Relaxed structures: Au

Biaxial strain was applied to pure Au in the (001) plane. Positive strain is tensile. The atoms and the rest of the lattice relaxed, so that the only stress is the imposed one.

Au (Fm-3m), -2% biaxial strain in the (001) plane, relaxed in PBEsol (our DFT code):
{"group": "I4/mmm", "cell": {"a": 2.829, "c": 4.217}, "sites": [["Au", "2a", 0, 0, 0]]}

Au (Fm-3m), -2% biaxial strain in the (001) plane, relaxed in PW91 (VASP):
{"group": "I4/mmm", "cell": {"a": 2.887, "c": 4.303}, "sites": [["Au", "2a", 0, 0, 0]]}

Au (Fm-3m), -2% biaxial strain in the (001) plane, relaxed in r2SCAN (our DFT code):
{"group": "I4/mmm", "cell": {"a": 2.857, "c": 4.262}, "sites": [["Au", "2a", 0, 0, 0]]}

Au (Fm-3m), -2% biaxial strain in the (001) plane, relaxed in PBE (SIESTA):
{"group": "I4/mmm", "cell": {"a": 2.894, "c": 4.319}, "sites": [["Au", "2a", 0, 0, 0]]}

Au (Fm-3m), -1% biaxial strain in the (001) plane, relaxed in PBEsol (our DFT code):
{"group": "I4/mmm", "cell": {"a": 2.858, "c": 4.156}, "sites": [["Au", "2a", 0, 0, 0]]}

Au (Fm-3m), -1% biaxial strain in the (001) plane, relaxed in PW91 (VASP):
{"group": "I4/mmm", "cell": {"a": 2.916, "c": 4.242}, "sites": [["Au", "2a", 0, 0, 0]]}

Au (Fm-3m), -1% biaxial strain in the (001) plane, relaxed in r2SCAN (our DFT code):
{"group": "I4/mmm", "cell": {"a": 2.886, "c": 4.198}, "sites": [["Au", "2a", 0, 0, 0]]}

Au (Fm-3m), -1% biaxial strain in the (001) plane, relaxed in PBE (SIESTA):
{"group": "I4/mmm", "cell": {"a": 2.924, "c": 4.246}, "sites": [["Au", "2a", 0, 0, 0]]}

Au (Fm-3m), +1% biaxial strain in the (001) plane, relaxed in PBEsol (our DFT code):
{"group": "I4/mmm", "cell": {"a": 2.915, "c": 4.005}, "sites": [["Au", "2a", 0, 0, 0]]}

Au (Fm-3m), +1% biaxial strain in the (001) plane, relaxed in PW91 (VASP):
{"group": "I4/mmm", "cell": {"a": 2.975, "c": 4.082}, "sites": [["Au", "2a", 0, 0, 0]]}

Au (Fm-3m), +1% biaxial strain in the (001) plane, relaxed in r2SCAN (our DFT code):
{"group": "I4/mmm", "cell": {"a": 2.945, "c": 4.043}, "sites": [["Au", "2a", 0, 0, 0]]}

Au (Fm-3m), +1% biaxial strain in the (001) plane, relaxed in PBE (SIESTA):
{"group": "I4/mmm", "cell": {"a": 2.983, "c": 4.098}, "sites": [["Au", "2a", 0, 0, 0]]}

Au (Fm-3m), +2% biaxial strain in the (001) plane, relaxed in PBEsol (our DFT code):
{"group": "I4/mmm", "cell": {"a": 2.944, "c": 3.941}, "sites": [["Au", "2a", 0, 0, 0]]}

Au (Fm-3m), +2% biaxial strain in the (001) plane, relaxed in PW91 (VASP):
{"group": "I4/mmm", "cell": {"a": 3.004, "c": 4.015}, "sites": [["Au", "2a", 0, 0, 0]]}

Au (Fm-3m), +2% biaxial strain in the (001) plane, relaxed in r2SCAN (our DFT code):
{"group": "I4/mmm", "cell": {"a": 2.974, "c": 3.975}, "sites": [["Au", "2a", 0, 0, 0]]}

Au (Fm-3m), +2% biaxial strain in the (001) plane, relaxed in PBE (SIESTA):
{"group": "I4/mmm", "cell": {"a": 3.012, "c": 4.02}, "sites": [["Au", "2a", 0, 0, 0]]}

Au (Fm-3m), +2% biaxial strain in the (001) plane, other dimensions held, relaxed in PBEsol (our DFT code):
{"group": "I4/mmm", "cell": {"a": 2.944, "c": 4.082}, "sites": [["Au", "2a", 0, 0, 0]]}

Au (Fm-3m), +2% biaxial strain in the (001) plane, other dimensions held, relaxed in PW91 (VASP):
{"group": "I4/mmm", "cell": {"a": 3.004, "c": 4.166}, "sites": [["Au", "2a", 0, 0, 0]]}

Au (Fm-3m), +2% biaxial strain in the (001) plane, other dimensions held, relaxed in r2SCAN (our DFT code):
{"group": "I4/mmm", "cell": {"a": 2.974, "c": 4.123}, "sites": [["Au", "2a", 0, 0, 0]]}

Au (Fm-3m), +2% biaxial strain in the (001) plane, other dimensions held, relaxed in PBE (SIESTA):
{"group": "I4/mmm", "cell": {"a": 3.012, "c": 4.177}, "sites": [["Au", "2a", 0, 0, 0]]}
